Relaxed structures from a DFT study of interstitial Na in GeTe (R3m)

They can include metastable forms and reference structures, such as a clean host or a free molecule. Learned potentials proposed many of the starting structures, and made any amorphous part.

A periodic cell (Ge25NaTe25, charge -1), relaxed in r2SCAN+rVV10:
51
Lattice="0 0 -10.8076 10.4285 6.0209 -3.6025 0 -12.0418 -3.6025" pbc="T T T"
Ge 8.371 -4.826 -14.551
Ge 10.406 -1.203 -14.492
Te 0.039 -9.636 -12.901
Te 10.236 -6.129 -12.931
Te 2.137 -5.999 -12.887
Te 6.304 -6.015 -12.923
Te 4.213 -2.409 -12.918
Te 8.405 -2.425 -12.892
Te 6.267 1.2 -12.861
Te 8.293 4.774 -12.841
Ge 2.007 -10.819 -11.21
Ge 4.243 -7.221 -10.923
Ge 2.048 -3.672 -10.883
Ge 4.123 0.044 -10.901
Ge 6.286 3.623 -10.916
Ge 10.411 3.627 -10.936
Ge 6.267 -3.663 -10.833
Ge 10.197 -3.555 -10.819
Ge 8.337 -0.023 -10.841
Te 2.125 -8.264 -9.413
Te 8.329 -4.864 -9.266
Te 0.031 -4.809 -9.342
Te 4.212 -4.83 -9.325
Te 2.115 -1.198 -9.293
Te 6.325 -1.205 -9.304
Te 8.388 2.407 -9.332
Te 4.119 2.371 -9.228
Ge 8.332 4.807 -7.437
Ge 4.438 -9.471 -7.287
Ge 2.094 -6.086 -7.306
Ge 6.245 -6.086 -7.283
Ge 4.173 -2.454 -7.287
Ge 8.268 -2.413 -7.297
Ge 6.301 1.233 -7.324
Ge 10.41 1.18 -7.238
Te 4.393 -0.092 -5.816
Te 0.045 -7.232 -5.708
Te 2.12 -3.586 -5.697
Te 6.293 -3.635 -5.744
Te 8.375 0.008 -5.735
Te 10.41 3.577 -5.67
Te 4.187 -7.243 -5.635
Te 6.278 3.602 -5.642
Na 2.136 1.157 -4.651
Ge 2.12 -8.467 -3.736
Ge 6.208 -1.196 -3.724
Ge 4.163 -4.84 -3.629
Ge 2.03 -1.477 -3.568
Ge 8.286 2.408 -3.634
Te 2.069 1.184 -1.807
Ge 0.055 0.02 -0.111

A periodic cell (Ge25NaTe25, charge -1), relaxed in r2SCAN+rVV10:
51
Lattice="0 0 -10.8076 10.4285 6.0209 -3.6025 0 -12.0418 -3.6025" pbc="T T T"
Te 10.415 -3.651 -16.752
Ge 8.034 -5.034 -14.486
Ge 6.266 -1.215 -14.396
Na 10.417 -3.623 -13.865
Te 6.181 -6.085 -12.897
Te 2.052 -6.025 -12.802
Te 4.128 -2.438 -12.795
Te 6.253 1.172 -12.789
Te 10.401 1.206 -12.809
Te 8.317 4.776 -12.796
Te 8.139 -2.361 -12.683
Ge 0.067 -6.86 -11.043
Ge 2.133 -3.624 -10.872
Ge 6.245 -3.558 -10.923
Ge 4.221 -0.028 -10.884
Ge 8.301 -0.019 -10.893
Ge 6.337 3.541 -10.946
Ge 4.123 -7.286 -10.712
Ge 10.349 -3.688 -10.656
Te 8.289 -4.867 -9.226
Te 4.134 -4.827 -9.177
Te 2.074 -1.218 -9.205
Te 6.205 -1.219 -9.219
Te 10.405 -1.224 -9.232
Te 4.157 2.348 -9.196
Te 8.298 2.356 -9.178
Te 2.24 -8.369 -9.1
Te 10.375 5.797 -9.092
Ge 8.385 -2.376 -7.381
Ge 2.435 1.037 -7.399
Ge 2.139 -6.003 -7.321
Ge 4.143 -2.432 -7.273
Ge 6.303 1.235 -7.31
Ge 8.386 4.734 -7.309
Ge 6.198 -6.086 -7.207
Ge 0.035 -2.404 -7.231
Te 4.164 -7.253 -5.638
Te 2.076 -3.626 -5.596
Te 6.236 -3.646 -5.593
Te 4.166 -0.067 -5.581
Te 8.345 -0.022 -5.616
Te 6.246 3.55 -5.577
Te 10.396 3.543 -5.613
Ge 4.205 -4.728 -3.769
Ge 2.061 -8.466 -3.71
Ge 0.001 -4.798 -3.662
Ge 2.086 -1.248 -3.715
Ge 4.211 2.387 -3.706
Ge 8.342 2.365 -3.703
Te 2.069 1.163 -2.025
Ge 0.033 -0.052 -0.153

A periodic cell (Ge25NaTe25, charge -1), relaxed in r2SCAN+rVV10:
51
Lattice="0 0 -10.8076 10.4285 6.0209 -3.6025 0 -12.0418 -3.6025" pbc="T T T"
Te 8.324 -7.213 -16.621
Ge 8.294 -5.002 -14.651
Ge 6.181 -8.323 -14.502
Te 8.538 -2.435 -13.326
Te 0.026 -9.594 -13.013
Te 2.134 -5.959 -12.994
Te 6.257 -5.926 -13.014
Te 4.166 -9.563 -12.938
Te 4.189 -2.368 -12.943
Te 6.291 1.147 -12.924
Te 10.392 1.146 -12.949
Ge 8.028 -0.764 -11.35
Ge 0.084 -7.172 -11.142
Ge 6.494 -3.062 -10.968
Ge 2.038 -10.831 -10.932
Ge 2.005 -3.657 -10.855
Ge 10.412 -3.654 -10.916
Ge 4.05 0.008 -10.895
Ge 10.375 3.624 -10.929
Ge 4.142 -7.193 -10.825
Te 0.016 -12.023 -9.423
Te 2.121 -8.393 -9.376
Te 6.256 -8.357 -9.359
Te 8.328 -4.68 -9.353
Te 2.016 -1.166 -9.392
Te 8.302 2.712 -9.423
Te 4.138 -4.774 -9.308
Te 5.828 -1.261 -9.092
Na 8.29 0.064 -8.508
Ge 2.176 -5.967 -7.422
Ge 8.297 4.786 -7.384
Ge 6.133 -5.986 -7.342
Ge 10.338 -6.021 -7.335
Ge 8.284 -2.601 -7.281
Ge 4.044 -2.437 -7.345
Ge 5.999 1.318 -7.191
Te 0.135 -7.322 -5.897
Te 4.161 -7.189 -5.785
Te 6.2 -3.613 -5.779
Te 4.099 0.026 -5.706
Te 10.418 3.648 -5.73
Te 1.975 -3.644 -5.647
Te 8.318 0.034 -5.586
Ge 2.001 -8.381 -3.829
Ge 6.242 -1.161 -3.795
Ge 4.141 -4.758 -3.738
Ge 0.175 -4.699 -3.69
Ge 2.069 -1.254 -3.683
Ge 8.341 2.274 -3.716
Ge 4.137 2.362 -3.686
Te 2.097 1.209 -2.182

A periodic cell (Ge25NaTe25, atomic moments summing to 0.5 μB), relaxed in r2SCAN+rVV10:
51
Lattice="0 0 -10.8076 10.4285 6.0209 -3.6025 0 -12.0418 -3.6025" pbc="T T T"
Te 8.319 -7.18 -16.495
Te 10.423 -3.583 -16.507
Ge 6.24 -8.426 -14.549
Ge 8.346 -4.812 -14.411
Na 8.34 0.07 -13.957
Te 4.092 -2.431 -12.953
Te 4.13 -9.616 -12.91
Te 2.074 -6.018 -12.896
Te 6.238 -6.031 -12.9
Te 8.312 -2.564 -12.817
Te 6.046 1.264 -12.773
Ge 0.342 -7.313 -11.01
Ge 4.205 -7.155 -10.889
Ge 8.374 -7.192 -10.921
Ge 6.299 -3.616 -10.94
Ge 10.383 -3.629 -10.892
Ge 4.167 0.075 -10.931
Ge 2.071 -3.599 -10.755
Ge 8.295 -0.004 -10.74
Te 0.008 -12.027 -9.282
Te 2.142 -8.436 -9.33
Te 4.186 -4.805 -9.282
Te 8.337 -4.832 -9.342
Te 2.052 -1.176 -9.255
Te 6.226 -1.207 -9.319
Te 8.316 2.421 -9.315
Te 0.17 -4.715 -9.192
Ge 8.339 -2.411 -7.355
Ge 10.422 1.233 -7.354
Ge 6.262 1.273 -7.396
Ge 2.098 -5.971 -7.313
Ge 6.207 -6.033 -7.253
Ge 0.05 -2.372 -7.329
Ge 4.147 -2.388 -7.25
Ge 2.099 1.204 -7.321
Te 8.328 0.019 -6.019
Te 2.042 -10.838 -5.675
Te 0 -7.211 -5.726
Te 4.176 -7.213 -5.68
Te 2.091 -3.585 -5.723
Te 6.242 -3.588 -5.685
Te 4.161 0.009 -5.676
Te 6.28 3.626 -5.699
Te 10.407 3.642 -5.696
Ge 8.417 2.816 -3.872
Ge 2.103 -1.089 -3.774
Ge 2.085 -8.438 -3.657
Ge 4.231 -4.838 -3.714
Ge 5.973 -1.355 -3.677
Ge 4.184 2.417 -3.623
Ge 0.057 0.021 -0.097

A periodic cell (Ge25NaTe25, charge +1), relaxed in HSE06:
51
Lattice="0 0 -10.8076 10.4285 6.0209 -3.6025 0 -12.0418 -3.6025" pbc="T T T"
Ge 10.403 -1.22 -14.453
Ge 2.065 -8.466 -14.408
Ge 8.295 -4.882 -14.443
Ge 8.316 2.185 -14.327
Te 2.094 -6.033 -12.973
Te 4.184 -2.406 -12.979
Te 0.013 -9.621 -12.945
Te 6.25 -6.03 -12.946
Te 8.361 -2.401 -12.94
Te 6.245 1.161 -12.937
Te 8.306 4.775 -12.653
Ge 4.118 -7.241 -10.88
Ge 2.084 -3.642 -10.899
Ge 6.208 -3.603 -10.921
Ge 8.338 -0.084 -10.881
Ge 6.357 3.648 -10.927
Ge 4.15 -0.031 -10.803
Ge 10.365 3.571 -10.839
Te 8.363 -4.649 -9.521
Te 2.092 -8.428 -9.38
Te 6.274 -1.226 -9.369
Te 0.04 -4.841 -9.33
Te 4.204 -4.834 -9.346
Te 2.117 -1.231 -9.343
Te 4.148 2.376 -9.294
Te 8.35 2.374 -9.34
Ge 8.56 4.918 -7.66
Ge 2.27 1.289 -7.388
Ge 0.047 -9.621 -7.306
Ge 2.078 -6.03 -7.252
Ge 4.164 -2.459 -7.251
Ge 8.337 -2.434 -7.296
Ge 6.238 1.137 -7.276
Ge 6.071 -5.964 -7.12
Te 0.027 -7.247 -5.775
Te 0.024 -0.008 -5.755
Te 4.194 -0.03 -5.784
Te 6.088 3.498 -5.796
Te 4.147 -7.25 -5.734
Te 2.117 -3.63 -5.738
Te 6.276 -3.597 -5.727
Te 8.367 0.001 -5.744
Na 8.392 4.822 -4.684
Ge 4.317 2.468 -3.805
Ge 0.006 -4.897 -3.715
Ge 4.113 -4.811 -3.676
Ge 2.143 -1.203 -3.709
Ge 6.264 -1.238 -3.65
Te 0.176 -2.505 -2.319
Te 2.083 1.178 -2.096
Ge 0.333 0.175 -0.124

A periodic cell (Ge25NaTe25, net moment 1 μB), relaxed in HSE06:
51
Lattice="0 0 -10.8076 10.4285 6.0209 -3.6025 0 -12.0418 -3.6025" pbc="T T T"
Te 10.427 -3.596 -16.525
Ge 8.256 -4.809 -14.482
Ge 10.398 -1.224 -14.436
Te 4.339 -2.498 -13.074
Te 6.253 -6.025 -12.965
Te 8.328 -2.403 -12.96
Te 4.153 -9.63 -12.901
Te 2.082 -6.006 -12.928
Te 6.238 1.191 -12.874
Te 10.368 1.172 -12.908
Te 8.292 4.782 -12.914
Na 2.097 -1.211 -11.872
Ge 8.304 -7.229 -10.911
Ge 6.205 -3.615 -10.893
Ge 10.363 -3.603 -10.891
Ge 4.444 0.166 -10.908
Ge 4.129 -7.236 -10.832
Ge 8.271 -0.007 -10.807
Ge 6.217 3.561 -10.816
Ge 2.016 -3.844 -10.722
Te 6.262 -8.416 -9.361
Te 10.42 -1.204 -9.36
Te 2.092 -8.412 -9.321
Te 4.185 -4.827 -9.319
Te 8.357 -4.833 -9.324
Te 6.244 -1.218 -9.299
Te 8.28 2.371 -9.267
Te 10.419 6.016 -9.326
Te 2.022 -1.24 -9.029
Ge 2.042 -6.086 -7.269
Ge 0.047 -2.379 -7.304
Ge 4.1 -2.398 -7.265
Ge 2.063 1.149 -7.272
Ge 6.32 1.248 -7.324
Ge 10.398 1.179 -7.302
Ge 6.228 -6.039 -7.229
Ge 8.311 -2.437 -7.233
Ge 10.19 -5.954 -7.142
Te 2.09 -10.661 -5.873
Te 4.171 -7.243 -5.757
Te 8.355 -0.001 -5.763
Te 10.225 3.504 -5.778
Te 2.073 -3.619 -5.722
Te 6.278 -3.618 -5.716
Te 4.13 -0.022 -5.701
Ge 2.096 -1.168 -4.012
Ge 8.366 2.429 -3.808
Ge 2.054 -8.459 -3.683
Ge 4.146 -4.874 -3.692
Ge 6.285 -1.182 -3.706
Ge 4.208 2.421 -3.704

A periodic cell (Ge25NaTe25, charge -1), relaxed in HSE06:
51
Lattice="0 0 -10.8076 10.4285 6.0209 -3.6025 0 -12.0418 -3.6025" pbc="T T T"
Te 8.208 -7.177 -16.071
Te 10.138 -3.544 -16.06
Ge 6.3 -8.368 -14.47
Ge 8.313 -4.815 -14.413
Ge 8.304 2.237 -14.367
Ge 0.533 -11.277 -14.345
Ge 10.392 -1.166 -14.328
Te 10.405 -5.98 -12.874
Te 4.173 -2.364 -12.942
Te 6.262 1.245 -12.935
Te 4.056 -9.65 -12.823
Te 2.06 -6.013 -12.823
Te 6.15 -6.024 -12.773
Te 8.302 -2.314 -12.809
Ge 8.361 -7.169 -11.132
Ge 2.022 -3.731 -11.007
Ge 4.217 -7.186 -10.921
Ge 6.238 -3.59 -10.88
Ge 8.358 -0.081 -10.846
Ge 10.338 3.656 -10.819
Ge 4.15 -0.017 -10.73
Te 8.385 -4.557 -9.451
Te 6.299 -8.356 -9.413
Te 2.109 -8.354 -9.306
Te 4.189 -4.772 -9.272
Te 0.02 -4.714 -9.282
Te 2.068 -1.071 -9.284
Te 6.299 -1.148 -9.289
Te 8.354 2.453 -9.275
Ge 0.073 -9.556 -7.381
Ge 2.07 -6.102 -7.262
Ge 4.118 -2.41 -7.271
Ge 10.427 1.133 -7.254
Ge 2.159 1.231 -7.339
Ge 6.238 1.236 -7.287
Ge 6.007 -5.979 -7.194
Ge 8.26 -2.463 -7.147
Te 0.037 -7.245 -5.742
Te 4.13 -7.222 -5.711
Te 2.127 -3.606 -5.729
Te 6.194 -3.561 -5.68
Te 4.225 0.07 -5.743
Te 8.337 0.097 -5.663
Na 8.758 5.051 -4.409
Ge 1.977 -9.14 -3.868
Ge 4.299 2.461 -3.905
Ge 2.156 -1.333 -3.839
Ge 4.036 -4.86 -3.553
Ge 6.227 -1.226 -3.626
Te 2.312 1.256 -2.449
Te 0.182 -2.486 -2.332

A periodic cell (Ge25NaTe25, charge +1), relaxed in DD-RSH-CAM:
51
Lattice="0 0 -10.8076 10.4285 6.0209 -3.6025 0 -12.0418 -3.6025" pbc="T T T"
Ge 8.293 -4.879 -14.454
Ge 10.405 -1.219 -14.468
Ge 8.312 2.178 -14.341
Te 2.094 -6.033 -12.961
Te 4.184 -2.404 -12.966
Te 0.006 -9.623 -12.926
Te 6.245 -6.031 -12.929
Te 8.362 -2.402 -12.927
Te 6.238 1.161 -12.92
Te 8.318 4.782 -12.647
Ge 4.117 -7.239 -10.894
Ge 2.083 -3.64 -10.915
Ge 6.209 -3.605 -10.935
Ge 8.338 -0.081 -10.897
Ge 6.355 3.647 -10.942
Ge 4.146 -0.035 -10.814
Ge 10.367 3.568 -10.85
Te 8.361 -4.645 -9.502
Te 2.089 -8.429 -9.365
Te 6.274 -1.225 -9.357
Te 0.042 -4.838 -9.316
Te 4.201 -4.832 -9.332
Te 2.113 -1.236 -9.324
Te 4.161 2.384 -9.288
Te 8.347 2.371 -9.324
Ge 8.554 4.915 -7.662
Ge 2.267 1.287 -7.406
Ge 0.046 -9.623 -7.318
Ge 2.08 -6.034 -7.267
Ge 4.166 -2.457 -7.267
Ge 8.339 -2.435 -7.312
Ge 6.239 1.134 -7.291
Ge 6.062 -5.965 -7.135
Te 0.028 -7.248 -5.761
Te 4.192 -0.031 -5.768
Te 6.096 3.502 -5.79
Te 4.144 -7.256 -5.717
Te 2.118 -3.628 -5.724
Te 6.28 -3.596 -5.714
Te 0.038 0 -5.748
Te 8.367 -0.002 -5.73
Na 8.393 4.822 -4.681
Ge 4.314 2.466 -3.824
Ge 0.005 -4.896 -3.729
Ge 4.115 -4.813 -3.692
Ge 2.141 -1.203 -3.722
Ge 6.263 -1.235 -3.665
Ge 2.059 -8.468 -3.611
Te 0.178 -2.509 -2.301
Te 2.1 1.188 -2.086
Ge 0.331 0.173 -0.138

A periodic cell (Ge25NaTe25, net moment 1 μB), relaxed in DD-RSH-CAM:
51
Lattice="0 0 -10.8076 10.4285 6.0209 -3.6025 0 -12.0418 -3.6025" pbc="T T T"
Ge 8.257 -4.81 -14.498
Ge 10.396 -1.221 -14.451
Te 4.341 -2.501 -13.055
Te 6.253 -6.026 -12.952
Te 0.002 -9.617 -12.908
Te 4.148 -9.63 -12.883
Te 2.081 -6.01 -12.914
Te 10.413 -6.023 -12.912
Te 8.328 -2.402 -12.946
Te 6.251 1.199 -12.869
Te 10.363 1.173 -12.888
Te 8.291 4.778 -12.894
Na 2.097 -1.211 -11.87
Ge 8.302 -7.226 -10.926
Ge 6.207 -3.615 -10.91
Ge 10.363 -3.604 -10.906
Ge 4.444 0.166 -10.92
Ge 4.129 -7.234 -10.848
Ge 8.27 -0.011 -10.822
Ge 6.213 3.562 -10.832
Ge 2.012 -3.85 -10.739
Te 2.091 -8.414 -9.306
Te 6.258 -8.416 -9.343
Te 4.187 -4.824 -9.305
Te 8.352 -4.83 -9.311
Te 6.242 -1.223 -9.281
Te 10.419 -1.204 -9.347
Te 8.285 2.375 -9.257
Te 2.029 -1.235 -9.024
Ge 2.041 -6.085 -7.286
Ge 0.043 -2.381 -7.316
Ge 4.103 -2.404 -7.277
Ge 2.059 1.156 -7.285
Ge 6.322 1.248 -7.341
Ge 10.399 1.176 -7.318
Ge 6.23 -6.042 -7.244
Ge 10.184 -5.955 -7.16
Ge 8.313 -2.437 -7.248
Te 2.088 -10.658 -5.852
Te 10.229 3.506 -5.772
Te 4.171 -7.244 -5.742
Te 2.072 -3.625 -5.705
Te 6.276 -3.618 -5.703
Te 4.137 -0.018 -5.691
Te 8.353 -0.004 -5.745
Ge 2.103 -1.166 -4.014
Ge 8.369 2.431 -3.82
Ge 2.055 -8.458 -3.699
Ge 4.145 -4.873 -3.706
Ge 6.283 -1.182 -3.721
Ge 4.206 2.42 -3.72

A periodic cell (Ge25NaTe25, charge -1), relaxed in DD-RSH-CAM:
51
Lattice="0 0 -10.8076 10.4285 6.0209 -3.6025 0 -12.0418 -3.6025" pbc="T T T"
Te 8.239 -7.16 -16.062
Te 10.154 -3.541 -16.051
Ge 6.29 -8.383 -14.49
Ge 0.511 -11.241 -14.401
Ge 8.286 -4.792 -14.414
Ge 8.298 2.232 -14.374
Ge 10.38 -1.163 -14.345
Te 10.409 -5.976 -12.855
Te 4.184 -2.365 -12.921
Te 6.262 1.243 -12.898
Te 4.069 -9.634 -12.816
Te 2.057 -6.047 -12.829
Te 6.171 -6.018 -12.763
Te 8.297 -2.323 -12.779
Ge 8.362 -7.171 -11.112
Ge 2.03 -3.716 -11.023
Ge 4.208 -7.191 -10.939
Ge 6.237 -3.597 -10.903
Ge 8.352 -0.066 -10.856
Ge 4.138 -0.025 -10.767
Ge 10.34 3.651 -10.83
Te 6.292 -8.352 -9.38
Te 8.387 -4.559 -9.416
Te 2.117 -8.362 -9.29
Te 0.036 -4.711 -9.262
Te 2.047 -1.083 -9.294
Te 6.293 -1.144 -9.274
Te 8.354 2.445 -9.254
Te 4.182 -4.771 -9.247
Ge 0.071 -9.562 -7.387
Ge 2.085 -6.108 -7.28
Ge 4.109 -2.409 -7.303
Ge 10.422 1.13 -7.286
Ge 2.137 1.214 -7.35
Ge 6.225 1.24 -7.313
Ge 6.008 -5.989 -7.223
Ge 8.266 -2.456 -7.17
Te 0.052 -7.245 -5.713
Te 4.136 -7.241 -5.685
Te 2.129 -3.614 -5.714
Te 6.208 -3.558 -5.665
Te 4.221 0.062 -5.723
Te 8.346 0.094 -5.648
Na 8.757 5.028 -4.401
Ge 1.966 -9.045 -3.882
Ge 2.147 -1.319 -3.853
Ge 4.305 2.455 -3.913
Ge 6.224 -1.228 -3.659
Ge 4.04 -4.874 -3.584
Te 2.319 1.25 -2.422
Te 0.193 -2.499 -2.308
